Tetragonal Ge2ZrSiO6 from first principles

This crystal was derived from Ge2ZrTiO6 (P4/mmm; itself made from PbTiO3 by substitution) by replacing Ti by Si.

Structure relaxed by PBE in the program VASP. Relaxed separately: the machine-learned potential SevenNet-l3i5.

Computing times, on virtual CPUs of a shared server
Method | k-points | One run
PBE (VASP) | 8×8×4 | 2.6 min on 2 CPUs
SevenNet-l3i5 | n/a | 1 s on 1 CPU
One run is the wall time to compute the 10-atom cell from scratch, at fixed geometry with those k-points, plus any analysis of its bands, orbitals and charges, which differs between methods.

A machine-learned potential finds that this structure, once disturbed, distorts and gains at least 304 meV per atom.

{"space_group": "P4/mmm (No. 123)", "abc_angstrom": [3.991, 3.991, 7.536], "angles": [90, 90, 90], "sites": [["O", "2f", 0, 0.5, 0], ["O", "2h", 0.5, 0.5, 0.2804], ["O", "2e", 0, 0.5, 0.5], ["Si", "1d", 0.5, 0.5, 0.5], ["Ge", "2g", 0, 0, 0.2823], ["Zr", "1c", 0.5, 0.5, 0]]}

Zr has 6 O at 2.00 to 2.11 Å; Si has 6 O at 1.65 to 2.00 Å.

At 0 K, SevenNet-l3i5 finds it unstable, with imaginary vibration at the zone centre (down to 417i cm⁻¹).

Property | PBE | SevenNet-l3i5
Band gap (eV) | 0.98 | n/a
Formation energy (eV/atom) | −1.843 | −1.774
Volume per atom (Å³) | 12.00 | 12.12
Harmonic-mean electron mass (m_e) | 0.230 | n/a

In PBE the gap is indirect; the valence edge is mainly O p; the conduction edge is mainly Ge p.